TiRuCN (R-3m)

TiRuCN was modelled from TiNbCN (R-3m; itself made from TiN by substitution) by replacing Nb by Ru.

Method
r2SCAN: meta-GGA DFT, gave the structure
HSE06: hybrid DFT, at the r2SCAN geometry
PBEsol: plane-wave DFT, relaxed for itself
r2SCAN+SOC: meta-GGA DFT, relaxed for itself

Computing times, on virtual CPUs of a shared AMD EPYC server
Method | k-points | One run
r2SCAN | 14×14×14 | 1.8 min on 1 CPU
PBEsol | 14×14×14 | 74 s on 1 CPU
r2SCAN+SOC | 14×14×14 | 2.6 min on 2 CPUs
HSE06 | 11×11×11 | 34 s on 12 CPUs
HISS+SOC | 11×11×11 | 3.9 min on 16 CPUs
One run is the wall time to compute the 8-atom cell from scratch, at fixed geometry with those k-points, plus any analysis of its bands, orbitals and charges, which differs between methods.

A machine-learned potential finds that this structure, once disturbed, distorts and gains at least 94 meV per atom. The formation energy's elemental references include diamond-cubic C. HSE06 tends to make a metal's bands too wide and its moments too large, so a GGA is often nearer to measurement. The density of states is a broadened average over interpolated bands, and can be 20% or more from the value at the Fermi level itself.

Properties
Property | Method and value
Formation energy (eV/atom) | r2SCAN gives −0.370, PBEsol gives −0.321, r2SCAN+SOC gives −0.370
Volume per atom (Å³) | r2SCAN gives 10.12, PBEsol gives 9.67, r2SCAN+SOC gives 10.06
Density of states at E_F (states/eV per atom) | r2SCAN gives 0.54, HSE06 gives 0.14, PBEsol gives 0.81, r2SCAN+SOC gives 0.68
Highest phonon at Γ (cm⁻¹) | PBEsol gives 644

It has no band gap in r2SCAN, and the states at the Fermi level are mainly Ru d. It has none in HSE06 or HISS+SOC either.

Stability
At 0 K, PBEsol finds it unstable, with imaginary vibration at the zone centre (down to 307i cm⁻¹).

Structure
The crystal is trigonal (R-3m). Its primitive cell in extended XYZ format, in Å:
8
Lattice="3.1278 0 0 -1.5639 -2.7087 0 0 1.8058 -9.5541" pbc="T T T"
C 1.564 0.903 -4.777
C 0 0 0
N 1.564 -0.903 -2.295
N 0 0 -7.259
Ti 0 -1.806 -1.275
Ti 1.564 0.903 -8.279
Ru 0 0 -3.813
Ru 1.564 -0.903 -5.741